Relaxed structures: WTi3Si4

One point defect at a time was put into strained WTi3Si4: Si-on-Ti antisite (site 3 of 3); N interstitial. The perfect cell has 32 atoms. Its lattice was held, and the atoms relaxed.

WTi3Si4 (Pmm2), under -0.5% of biaxial strain in the (001) plane ({10-10} on the underlying hexagonal axes), relaxed in PBE (VASP):
{"group": "Pmm2", "cell": {"a": 2.996, "b": 8.115, "c": 4.889}, "sites": [["Si", "2g", 0, 0.2449, 0.6278], ["Si", "2h", 0.5, 0.2498, 0.1285], ["Ti", "1a", 0, 0, 0.9747], ["Ti", "1b", 0, 0.5, 0.972], ["Ti", "1d", 0.5, 0.5, 0.4751], ["W", "1c", 0.5, 0, 0.4716]]}

A neutral Si-on-Ti antisite (site 3 of 3) in WTi3Si4 (Pmm2), under -0.5% of biaxial strain in the (001) plane ({10-10} on the underlying hexagonal axes), 32-atom cell, relaxed in PBE (VASP):
{"group": "Amm2", "cell": {"a": 8.115, "b": 11.983, "c": 9.778}, "sites": [["Si", "2a", 0, 0, 0.0123], ["Si", "4c", 0.2461, 0, 0.6827], ["Si", "4c", 0.2511, 0, 0.1912], ["Si", "8f", 0.2425, 0.2479, 0.6872], ["Si", "8f", 0.2461, 0.1272, 0.4364], ["Si", "8f", 0.2562, 0.1237, 0.9336], ["Ti", "2a", 0, 0, 0.5115], ["Ti", "2b", 0.5, 0, 0.0161], ["Ti", "2b", 0.5, 0, 0.5108], ["Ti", "4d", 0, 0.2407, 0.0126], ["Ti", "4e", 0.5, 0.1248, 0.759], ["Ti", "4e", 0.5, 0.1282, 0.2655], ["Ti", "4e", 0.5, 0.2484, 0.5148], ["W", "4d", 0, 0.1216, 0.7711], ["W", "4d", 0, 0.1221, 0.2571]]}

A neutral N interstitial in WTi3Si4 (Pmm2), under -0.5% of biaxial strain in the (001) plane ({10-10} on the underlying hexagonal axes), 32-atom cell, relaxed in PBE (VASP):
33
Lattice="-5.9917 0 -4.8888 5.9917 0 -4.8888 0 -8.115 0" pbc="T T T"
Ti -1.529 -4.049 -7.468
Ti 1.529 -4.049 -7.468
W -1.512 -0.009 -7.49
W 1.512 -0.009 -7.49
Si -3.03 -6.122 -6.82
Si 3.03 -6.122 -6.82
Si 0 -2.002 -6.806
Si 0 -6.122 -6.71
Si -3.102 -1.983 -6.617
Si 3.102 -1.983 -6.617
Ti -3.03 -4.142 -5.056
Ti 3.03 -4.142 -5.056
Ti 0 -4.011 -5.082
Ti 0 -0.053 -5.084
Ti -3.018 -8.024 -5.039
Ti 3.018 -8.024 -5.039
Si -1.564 -2.031 -4.412
Si 1.564 -2.031 -4.412
Si -4.599 -6.082 -4.255
Si -1.423 -6.083 -4.348
Si 1.423 -6.083 -4.348
Si 4.599 -6.082 -4.255
Si -4.357 -2.029 -4.197
Si 4.357 -2.029 -4.197
Ti -1.504 -4.054 -2.655
Ti 1.504 -4.054 -2.655
W -1.5 -0.001 -2.674
W 1.5 -0.001 -2.674
Si 0 -1.994 -2.085
Si 0 -6.123 -1.876
Ti 0 -3.999 -0.201
N 0 -2.015 -0.214
Ti 0 -0.057 -0.204
